Relaxed structures: PuZn2

In PuZn2, every Zn atom was replaced by Mg or Pt. Each began in the structure of PuZn2, and the atoms and the lattice relaxed within its symmetry.

PuMg2 (Fd-3m), spin-polarized, relaxed in LDA:
{"group": "Fd-3m", "origin": 2, "cell": {"a": 8.243}, "sites": [["Mg", "16c", 0, 0, 0], ["Pu", "8b", 0.125, 0.125, 0.625]]}

PuMg2 (Fd-3m), spin-polarized, relaxed in r2SCAN:
{"group": "Fd-3m", "origin": 2, "cell": {"a": 8.554}, "sites": [["Mg", "16c", 0, 0, 0], ["Pu", "8b", 0.125, 0.125, 0.625]]}

PuMg2 (Fd-3m), spin-polarized, relaxed in HSE06:
{"group": "Fd-3m", "origin": 2, "cell": {"a": 8.565}, "sites": [["Mg", "16c", 0, 0, 0], ["Pu", "8b", 0.125, 0.125, 0.625]]}
